Relaxed structures: HfZrSn2Se8

In HfZrSn2Se8, one Se atom in 32 (site 7 of 8) was replaced by P, S or Sb. All runs used one cell of 48 atoms, in which the atoms and the lattice relaxed.

HfZrSn2Se8 (P3m1), relaxed in r2SCAN+D3(BJ):
{"group": "P3m1", "cell": {"a": 3.796, "c": 24.855}, "sites": [["Hf", "1a", 0, 0, 0.9989], ["Se", "1b", "1/3", "2/3", 0.1857], ["Se", "1b", "1/3", "2/3", 0.4373], ["Se", "1b", "1/3", "2/3", 0.6878], ["Se", "1b", "1/3", "2/3", 0.9371], ["Se", "1c", "2/3", "1/3", 0.0608], ["Se", "1c", "2/3", "1/3", 0.313], ["Se", "1c", "2/3", "1/3", 0.5647], ["Se", "1c", "2/3", "1/3", 0.8135], ["Sn", "1a", 0, 0, 0.2494], ["Sn", "1a", 0, 0, 0.501], ["Zr", "1a", 0, 0, 0.7507]]}

HfZrSn2Se8 (P3m1), relaxed in rVV10:
{"group": "P3m1", "cell": {"a": 3.865, "c": 24.641}, "sites": [["Hf", "1a", 0, 0, 0.0007], ["Se", "1b", "1/3", "2/3", 0.0638], ["Se", "1b", "1/3", "2/3", 0.3137], ["Se", "1b", "1/3", "2/3", 0.5661], ["Se", "1b", "1/3", "2/3", 0.8159], ["Se", "1c", "2/3", "1/3", 0.1856], ["Se", "1c", "2/3", "1/3", 0.4338], ["Se", "1c", "2/3", "1/3", 0.6836], ["Se", "1c", "2/3", "1/3", 0.9374], ["Sn", "1a", 0, 0, 0.4999], ["Sn", "1a", 0, 0, 0.7498], ["Zr", "1a", 0, 0, 0.2496]]}

P substituting for Se (site 7 of 8) in HfZrSn2Se8 (P3m1), 1 in 32, relaxed in r2SCAN+D3(BJ):
{"group": "P3m1", "cell": {"a": 7.593, "c": 24.533}, "sites": [["Hf", "1c", "2/3", "1/3", 0.9997], ["Hf", "3d", 0.1624, 0.3248, 0.9989], ["P", "1a", 0, 0, 0.942], ["Se", "1a", 0, 0, 0.184], ["Se", "1a", 0, 0, 0.4346], ["Se", "1a", 0, 0, 0.6885], ["Se", "1b", "1/3", "2/3", 0.061], ["Se", "1b", "1/3", "2/3", 0.3111], ["Se", "1b", "1/3", "2/3", 0.5637], ["Se", "1b", "1/3", "2/3", 0.8174], ["Se", "3d", 0.0001, 0.5, 0.4346], ["Se", "3d", 0.0004, 0.5002, 0.1837], ["Se", "3d", 0.3315, 0.1657, 0.818], ["Se", "3d", 0.3334, 0.1667, 0.5636], ["Se", "3d", 0.3337, 0.1669, 0.311], ["Se", "3d", 0.3353, 0.1677, 0.0631], ["Se", "3d", 0.5005, 0.001, 0.6889], ["Se", "3d", 0.5008, 0.0016, 0.9375], ["Sn", "1c", "2/3", "1/3", 0.4991], ["Sn", "1c", "2/3", "1/3", 0.7541], ["Sn", "3d", 0.1666, 0.3332, 0.7532], ["Sn", "3d", 0.1667, 0.3333, 0.4992], ["Zr", "1c", "2/3", "1/3", 0.2472], ["Zr", "3d", 0.1667, 0.3333, 0.2474]]}

P substituting for Se (site 7 of 8) in HfZrSn2Se8 (P3m1), 1 in 32, relaxed in rVV10:
{"group": "P3m1", "cell": {"a": 7.732, "c": 24.353}, "sites": [["Hf", "1c", "2/3", "1/3", 0.9991], ["Hf", "3d", 0.1616, 0.3232, 0.9981], ["P", "1a", 0, 0, 0.9406], ["Se", "1a", 0, 0, 0.1836], ["Se", "1a", 0, 0, 0.4335], ["Se", "1a", 0, 0, 0.6846], ["Se", "1b", "1/3", "2/3", 0.0613], ["Se", "1b", "1/3", "2/3", 0.313], ["Se", "1b", "1/3", "2/3", 0.5674], ["Se", "1b", "1/3", "2/3", 0.8183], ["Se", "3d", 0.0002, 0.5001, 0.4335], ["Se", "3d", 0.0006, 0.5003, 0.1834], ["Se", "3d", 0.3306, 0.1653, 0.8191], ["Se", "3d", 0.3335, 0.1667, 0.5673], ["Se", "3d", 0.3338, 0.1669, 0.3129], ["Se", "3d", 0.3357, 0.1678, 0.0638], ["Se", "3d", 0.5007, 0.0015, 0.6851], ["Se", "3d", 0.5008, 0.0016, 0.9356], ["Sn", "1c", "2/3", "1/3", 0.5003], ["Sn", "1c", "2/3", "1/3", 0.7532], ["Sn", "3d", 0.1666, 0.3332, 0.7517], ["Sn", "3d", 0.1667, 0.3333, 0.5004], ["Zr", "1c", "2/3", "1/3", 0.2478], ["Zr", "3d", 0.1666, 0.3333, 0.2481]]}

S substituting for Se (site 7 of 8) in HfZrSn2Se8 (P3m1), 1 in 32, relaxed in r2SCAN+D3(BJ):
{"group": "P3m1", "cell": {"a": 7.584, "c": 24.836}, "sites": [["Hf", "1c", "2/3", "1/3", 0.0005], ["Hf", "3d", 0.1652, 0.3305, 0.0001], ["S", "1a", 0, 0, 0.9458], ["Se", "1a", 0, 0, 0.186], ["Se", "1a", 0, 0, 0.4351], ["Se", "1a", 0, 0, 0.6872], ["Se", "1b", "1/3", "2/3", 0.0619], ["Se", "1b", "1/3", "2/3", 0.312], ["Se", "1b", "1/3", "2/3", 0.5627], ["Se", "1b", "1/3", "2/3", 0.8147], ["Se", "3d", 0, 0.5, 0.186], ["Se", "3d", 0.0001, 0.5, 0.4351], ["Se", "3d", 0.0002, 0.5001, 0.9384], ["Se", "3d", 0.332, 0.166, 0.815], ["Se", "3d", 0.3333, 0.1667, 0.312], ["Se", "3d", 0.3334, 0.1667, 0.5627], ["Se", "3d", 0.3344, 0.1672, 0.0626], ["Se", "3d", 0.5004, 0.0009, 0.6875], ["Sn", "1c", "2/3", "1/3", 0.4989], ["Sn", "1c", "2/3", "1/3", 0.7517], ["Sn", "3d", 0.1666, 0.3332, 0.751], ["Sn", "3d", 0.1667, 0.3333, 0.4989], ["Zr", "1c", "2/3", "1/3", 0.2489], ["Zr", "3d", 0.1667, 0.3333, 0.249]]}

S substituting for Se (site 7 of 8) in HfZrSn2Se8 (P3m1), 1 in 32, relaxed in rVV10:
{"group": "P3m1", "cell": {"a": 7.72, "c": 24.627}, "sites": [["Hf", "1c", "2/3", "1/3", 0.0001], ["Hf", "3d", 0.1651, 0.3302, 0.9996], ["S", "1a", 0, 0, 0.9447], ["Se", "1a", 0, 0, 0.1851], ["Se", "1a", 0, 0, 0.4337], ["Se", "1a", 0, 0, 0.6837], ["Se", "1b", "1/3", "2/3", 0.0627], ["Se", "1b", "1/3", "2/3", 0.3135], ["Se", "1b", "1/3", "2/3", 0.5663], ["Se", "1b", "1/3", "2/3", 0.8161], ["Se", "3d", 0.0001, 0.5, 0.1851], ["Se", "3d", 0.0002, 0.5001, 0.9366], ["Se", "3d", 0.0003, 0.5001, 0.4337], ["Se", "3d", 0.331, 0.1655, 0.8166], ["Se", "3d", 0.3333, "1/6", 0.3135], ["Se", "3d", 0.3335, 0.1668, 0.5662], ["Se", "3d", 0.3346, 0.1673, 0.0635], ["Se", "3d", 0.5007, 0.0015, 0.6841], ["Sn", "1c", "2/3", "1/3", 0.4998], ["Sn", "1c", "2/3", "1/3", 0.7512], ["Sn", "3d", 0.1666, 0.3332, 0.75], ["Sn", "3d", 0.1666, 0.3333, 0.5], ["Zr", "1c", "2/3", "1/3", 0.2491], ["Zr", "3d", "1/6", "1/3", 0.2492]]}

Sb substituting for Se (site 7 of 8) in HfZrSn2Se8 (P3m1), 1 in 32, spin-polarized, relaxed in r2SCAN+D3(BJ):
{"group": "P3m1", "cell": {"a": 7.599, "c": 24.776}, "sites": [["Hf", "1c", "2/3", "1/3", 0.0004], ["Hf", "3d", 0.1682, 0.3363, 0.0015], ["Sb", "1a", 0, 0, 0.9246], ["Se", "1a", 0, 0, 0.1862], ["Se", "1a", 0, 0, 0.4354], ["Se", "1a", 0, 0, 0.6887], ["Se", "1b", "1/3", "2/3", 0.0633], ["Se", "1b", "1/3", "2/3", 0.3121], ["Se", "1b", "1/3", "2/3", 0.5629], ["Se", "1b", "1/3", "2/3", 0.8161], ["Se", "3d", 0.0037, 0.5019, 0.6878], ["Se", "3d", 0.3325, 0.1663, 0.0625], ["Se", "3d", 0.3331, 0.1666, 0.5631], ["Se", "3d", 0.3333, 0.1667, 0.3121], ["Se", "3d", 0.3362, 0.1681, 0.8159], ["Se", "3d", 0.5, 0.0001, 0.1862], ["Se", "3d", 0.5002, 0.0003, 0.4354], ["Se", "3d", 0.5005, 0.0011, 0.9386], ["Sn", "1c", "2/3", "1/3", 0.4994], ["Sn", "1c", "2/3", "1/3", 0.7501], ["Sn", "3d", 0.1667, 0.3334, 0.4992], ["Sn", "3d", 0.1668, 0.3336, 0.7524], ["Zr", "1c", "2/3", "1/3", 0.2492], ["Zr", "3d", 0.1666, 0.3333, 0.2491]]}

Sb substituting for Se (site 7 of 8) in HfZrSn2Se8 (P3m1), 1 in 32, spin-polarized, relaxed in rVV10:
{"group": "P3m1", "cell": {"a": 7.742, "c": 24.543}, "sites": [["Hf", "1c", "2/3", "1/3", 0], ["Hf", "3d", 0.1686, 0.3372, 0.0012], ["Sb", "1a", 0, 0, 0.9221], ["Se", "1a", 0, 0, 0.1853], ["Se", "1a", 0, 0, 0.4339], ["Se", "1a", 0, 0, 0.6854], ["Se", "1b", "1/3", "2/3", 0.0642], ["Se", "1b", "1/3", "2/3", 0.3137], ["Se", "1b", "1/3", "2/3", 0.5665], ["Se", "1b", "1/3", "2/3", 0.8178], ["Se", "3d", 0, 0.5, 0.1851], ["Se", "3d", 0.0048, 0.5024, 0.6841], ["Se", "3d", 0.3317, 0.1659, 0.0633], ["Se", "3d", 0.3332, 0.1666, 0.5669], ["Se", "3d", 0.3334, 0.1667, 0.3136], ["Se", "3d", 0.3372, 0.1686, 0.8178], ["Se", "3d", 0.5005, 0.001, 0.434], ["Se", "3d", 0.5006, 0.0012, 0.937], ["Sn", "1c", "2/3", "1/3", 0.5006], ["Sn", "1c", "2/3", "1/3", 0.7482], ["Sn", "3d", 0.1667, 0.3334, 0.5002], ["Sn", "3d", 0.1667, 0.3335, 0.7517], ["Zr", "1c", "2/3", "1/3", 0.2495], ["Zr", "3d", 0.1667, 0.3333, 0.2494]]}
